Computed properties of LaRu2GeSi (I4mm)

LaRu2GeSi was modelled from LaCo2GeSi (I4mm) by replacing Co by Ru.

How was it computed?
The geometry is from r2SCAN (our DFT code, 500 eV cutoff) under symmetry constraints. Values from PBEsol (our DFT code) follow a separate relaxation.

Computing times, on virtual CPUs of a shared AMD EPYC server
Method | k-points | One run
r2SCAN (our DFT code) | 10×10×10 | 52 s on 1 CPU
PBEsol (our DFT code) | 10×10×10 | 38 s on 1 CPU
r2SCAN+rVV10 (VASP) | 10×10×10 | not given
HSE06 (our DFT code) | 8×8×8 | 53 s on 6 CPUs
HSE12s (our DFT code) | 8×8×8 | 54 s on 6 CPUs
PBEsol+DMFT (w2dynamics) | 12×12×12 | not given
One run is the wall time to compute the 5-atom cell from scratch, at fixed geometry with those k-points, plus any analysis of its bands, orbitals and charges, which differs between methods. DMFT's k-points and times are for primitive cells, which can have fewer atoms, and one run covers its bands and all the iterations of its loop.

The plasma energy is the unscreened one, from the bands' slopes on the Fermi surface, which was sampled on a fine grid of its own, and not on the k-mesh. It is not the plasmon's energy, which is shifted by transitions between bands. Among metals that have been measured, Drude fits to optical data mostly come within 10% of such values for simple and noble metals. They are up to about 40% lower for transition metals and their compounds, and lower still for strongly correlated ones. The mean over directions is a root mean square, and can be far from the value in any one direction: here the values in the basal plane and along c differ by a factor of up to 1.6. The resistivity is only the part that phonons cause in a perfect, ordered crystal, by the Boltzmann equation with harmonic phonons and no thermal expansion. In tests, half of 74 compounds measured 1.1 to 2 times r2SCAN's value, or 1.2 to 2.1 times PBEsol's, in part from their defects. A quarter measured more, carbides often several times as much, and a few about a third less than was computed. The mean over directions is the inverse of the mean conductivity, and is near a polycrystal's value.

Where are the atoms?
Tetragonal, I4mm (No. 107), with a = 4.263 Å, c = 10.079 Å
Si 2a (0, 0, 0.3578)
Ru 4b (0, 1/2, 0.2557)
Ge 2a (0, 0, 0.6363)
La 2a (0, 0, 0.0010)

What does the calculation predict?
Formation energy (eV/atom): r2SCAN gives −0.847, PBEsol gives −0.794
Volume per atom (Å³): r2SCAN gives 18.32, PBEsol gives 17.82
Resistivity from phonons at 300 K (mean over directions), in μΩ cm: r2SCAN gives 18.2, PBEsol gives 16.3
Drude plasma energy (mean over directions), in eV: r2SCAN gives 4.10, PBEsol gives 4.21

It has no band gap in r2SCAN. It has none in HSE06 or HSE12s either. Dynamical mean-field theory (PBEsol+DMFT in w2dynamics; U = 4.7 eV and J = 0.62 eV on Ru d; no 4f states) describes the paramagnet at 600 K. Such results depend on U and J. The paramagnet is a Fermi liquid. It has a mass enhancement of 1.1 and no large unscreened d moment.

What is known of its stability?
At 0 K, r2SCAN finds no imaginary vibration in a supercell of 320 atoms.